Relaxed structures: AlNi2Cu5

In AlNi2Cu5, every Ni atom was replaced by Co, Ag or Pt. Each began in the structure of AlNi2Cu5, and the atoms and the lattice relaxed within its symmetry.

AlNi2Cu5 (C2/m), relaxed in PBEsol (VASP):
{"group": "C2/m", "cell": {"a": 8.076, "b": 3.535, "c": 7.059, "beta": 115.97}, "sites": [["Al", "2a", 0, 0, 0], ["Cu", "2c", 0, 0, 0.5], ["Cu", "4i", 0.2464, 0, 0.8699], ["Cu", "4i", 0.247, 0.5, 0.6206], ["Ni", "4i", 0.0004, 0.5, 0.2467]]}

AlAg2Cu5 (C2/m), held on the lattice of AlNi2Cu5, relaxed in PBEsol (VASP):
{"group": "C2/m", "cell": {"a": 8.076, "b": 3.535, "c": 7.059, "beta": 115.97}, "sites": [["Ag", "4i", 0.0004, 0.5, 0.7482], ["Al", "2a", 0, 0, 0], ["Cu", "2c", 0, 0, 0.5], ["Cu", "4i", 0.2493, 0, 0.8727], ["Cu", "4i", 0.2499, 0, 0.3766]]}
